Relaxed structures: Si7C

Biaxial strain was applied to Si7C in the (001) plane. Positive strain is tensile. The atoms and the rest of the lattice relaxed, so that the only stress is the imposed one.

Si7C (P-4m2), relaxed in MS1 (VASP):
{"group": "P-4m2", "cell": {"a": 3.658, "c": 10.443}, "sites": [["C", "1c", 0.5, 0.5, 0.5], ["Si", "1b", 0.5, 0.5, 0], ["Si", "2e", 0, 0, 0.2695], ["Si", "2g", 0, 0.5, 0.135], ["Si", "2g", 0, 0.5, 0.5955]]}

Si7C (P-4m2), relaxed in optB88-vdW (SIESTA):
{"group": "P-4m2", "cell": {"a": 3.698, "c": 10.567}, "sites": [["C", "1c", 0.5, 0.5, 0.5], ["Si", "1b", 0.5, 0.5, 0], ["Si", "2e", 0, 0, 0.2695], ["Si", "2g", 0, 0.5, 0.1352], ["Si", "2g", 0, 0.5, 0.5955]]}

Si7C (P-4m2), -0.5% biaxial strain in the (001) plane, relaxed in r2SCAN (VASP):
{"group": "P-4m2", "cell": {"a": 3.631, "c": 10.463}, "sites": [["C", "1c", 0.5, 0.5, 0.5], ["Si", "1b", 0.5, 0.5, 0], ["Si", "2e", 0, 0, 0.2697], ["Si", "2g", 0, 0.5, 0.1352], ["Si", "2g", 0, 0.5, 0.5948]]}

Si7C (P-4m2), -0.5% biaxial strain in the (001) plane, relaxed in PBEsol (Quantum ESPRESSO):
{"group": "P-4m2", "cell": {"a": 3.621, "c": 10.444}, "sites": [["C", "1c", 0.5, 0.5, 0.5], ["Si", "1b", 0.5, 0.5, 0], ["Si", "2e", 0, 0, 0.2708], ["Si", "2g", 0, 0.5, 0.1358], ["Si", "2g", 0, 0.5, 0.5928]]}

Si7C (P-4m2), -0.5% biaxial strain in the (001) plane, relaxed in MS1 (VASP):
{"group": "P-4m2", "cell": {"a": 3.639, "c": 10.479}, "sites": [["C", "1c", 0.5, 0.5, 0.5], ["Si", "1b", 0.5, 0.5, 0], ["Si", "2e", 0, 0, 0.2695], ["Si", "2g", 0, 0.5, 0.135], ["Si", "2g", 0, 0.5, 0.5954]]}

Si7C (P-4m2), -0.5% biaxial strain in the (001) plane, relaxed in optB88-vdW (SIESTA):
{"group": "P-4m2", "cell": {"a": 3.68, "c": 10.605}, "sites": [["C", "1c", 0.5, 0.5, 0.5], ["Si", "1b", 0.5, 0.5, 0], ["Si", "2e", 0, 0, 0.2695], ["Si", "2g", 0, 0.5, 0.1351], ["Si", "2g", 0, 0.5, 0.5954]]}

Si7C (P-4m2), +0.5% biaxial strain in the (001) plane, relaxed in r2SCAN (VASP):
{"group": "P-4m2", "cell": {"a": 3.668, "c": 10.39}, "sites": [["C", "1c", 0.5, 0.5, 0.5], ["Si", "1b", 0.5, 0.5, 0], ["Si", "2e", 0, 0, 0.2697], ["Si", "2g", 0, 0.5, 0.1352], ["Si", "2g", 0, 0.5, 0.595]]}

Si7C (P-4m2), +0.5% biaxial strain in the (001) plane, relaxed in PBEsol (Quantum ESPRESSO):
{"group": "P-4m2", "cell": {"a": 3.657, "c": 10.361}, "sites": [["C", "1c", 0.5, 0.5, 0.5], ["Si", "1b", 0.5, 0.5, 0], ["Si", "2e", 0, 0, 0.2709], ["Si", "2g", 0, 0.5, 0.1359], ["Si", "2g", 0, 0.5, 0.5929]]}

Si7C (P-4m2), +0.5% biaxial strain in the (001) plane, relaxed in MS1 (VASP):
{"group": "P-4m2", "cell": {"a": 3.676, "c": 10.407}, "sites": [["C", "1c", 0.5, 0.5, 0.5], ["Si", "1b", 0.5, 0.5, 0], ["Si", "2e", 0, 0, 0.2695], ["Si", "2g", 0, 0.5, 0.1351], ["Si", "2g", 0, 0.5, 0.5956]]}

Si7C (P-4m2), +0.5% biaxial strain in the (001) plane, relaxed in optB88-vdW (SIESTA):
{"group": "P-4m2", "cell": {"a": 3.717, "c": 10.53}, "sites": [["C", "1c", 0.5, 0.5, 0.5], ["Si", "1b", 0.5, 0.5, 0], ["Si", "2e", 0, 0, 0.2696], ["Si", "2g", 0, 0.5, 0.1352], ["Si", "2g", 0, 0.5, 0.5956]]}

Si7C (P-4m2), +1% biaxial strain in the (001) plane, relaxed in r2SCAN (VASP):
{"group": "P-4m2", "cell": {"a": 3.686, "c": 10.353}, "sites": [["C", "1c", 0.5, 0.5, 0.5], ["Si", "1b", 0.5, 0.5, 0], ["Si", "2e", 0, 0, 0.2697], ["Si", "2g", 0, 0.5, 0.1352], ["Si", "2g", 0, 0.5, 0.5951]]}

Si7C (P-4m2), +1% biaxial strain in the (001) plane, relaxed in PBEsol (Quantum ESPRESSO):
{"group": "P-4m2", "cell": {"a": 3.676, "c": 10.319}, "sites": [["C", "1c", 0.5, 0.5, 0.5], ["Si", "1b", 0.5, 0.5, 0], ["Si", "2e", 0, 0, 0.271], ["Si", "2g", 0, 0.5, 0.1359], ["Si", "2g", 0, 0.5, 0.5929]]}

Si7C (P-4m2), +1% biaxial strain in the (001) plane, relaxed in MS1 (VASP):
{"group": "P-4m2", "cell": {"a": 3.694, "c": 10.371}, "sites": [["C", "1c", 0.5, 0.5, 0.5], ["Si", "1b", 0.5, 0.5, 0], ["Si", "2e", 0, 0, 0.2695], ["Si", "2g", 0, 0.5, 0.1351], ["Si", "2g", 0, 0.5, 0.5957]]}

Si7C (P-4m2), +1% biaxial strain in the (001) plane, relaxed in optB88-vdW (SIESTA):
{"group": "P-4m2", "cell": {"a": 3.735, "c": 10.494}, "sites": [["C", "1c", 0.5, 0.5, 0.5], ["Si", "1b", 0.5, 0.5, 0], ["Si", "2e", 0, 0, 0.2696], ["Si", "2g", 0, 0.5, 0.1352], ["Si", "2g", 0, 0.5, 0.5956]]}

Si7C (P-4m2), +1% biaxial strain in the (001) plane, other dimensions held, relaxed in r2SCAN (VASP):
{"group": "P-4m2", "cell": {"a": 3.686, "c": 10.427}, "sites": [["C", "1c", 0.5, 0.5, 0.5], ["Si", "1b", 0.5, 0.5, 0], ["Si", "2e", 0, 0, 0.2695], ["Si", "2g", 0, 0.5, 0.1351], ["Si", "2g", 0, 0.5, 0.5954]]}

Si7C (P-4m2), +1% biaxial strain in the (001) plane, other dimensions held, relaxed in PBEsol (Quantum ESPRESSO):
{"group": "P-4m2", "cell": {"a": 3.676, "c": 10.403}, "sites": [["C", "1c", 0.5, 0.5, 0.5], ["Si", "1b", 0.5, 0.5, 0], ["Si", "2e", 0, 0, 0.2707], ["Si", "2g", 0, 0.5, 0.1358], ["Si", "2g", 0, 0.5, 0.5933]]}

Si7C (P-4m2), +1% biaxial strain in the (001) plane, other dimensions held, relaxed in MS1 (VASP):
{"group": "P-4m2", "cell": {"a": 3.694, "c": 10.443}, "sites": [["C", "1c", 0.5, 0.5, 0.5], ["Si", "1b", 0.5, 0.5, 0], ["Si", "2e", 0, 0, 0.2693], ["Si", "2g", 0, 0.5, 0.135], ["Si", "2g", 0, 0.5, 0.596]]}

Si7C (P-4m2), +1% biaxial strain in the (001) plane, other dimensions held, relaxed in optB88-vdW (SIESTA):
{"group": "P-4m2", "cell": {"a": 3.735, "c": 10.567}, "sites": [["C", "1c", 0.5, 0.5, 0.5], ["Si", "1b", 0.5, 0.5, 0], ["Si", "2e", 0, 0, 0.2695], ["Si", "2g", 0, 0.5, 0.1351], ["Si", "2g", 0, 0.5, 0.5958]]}
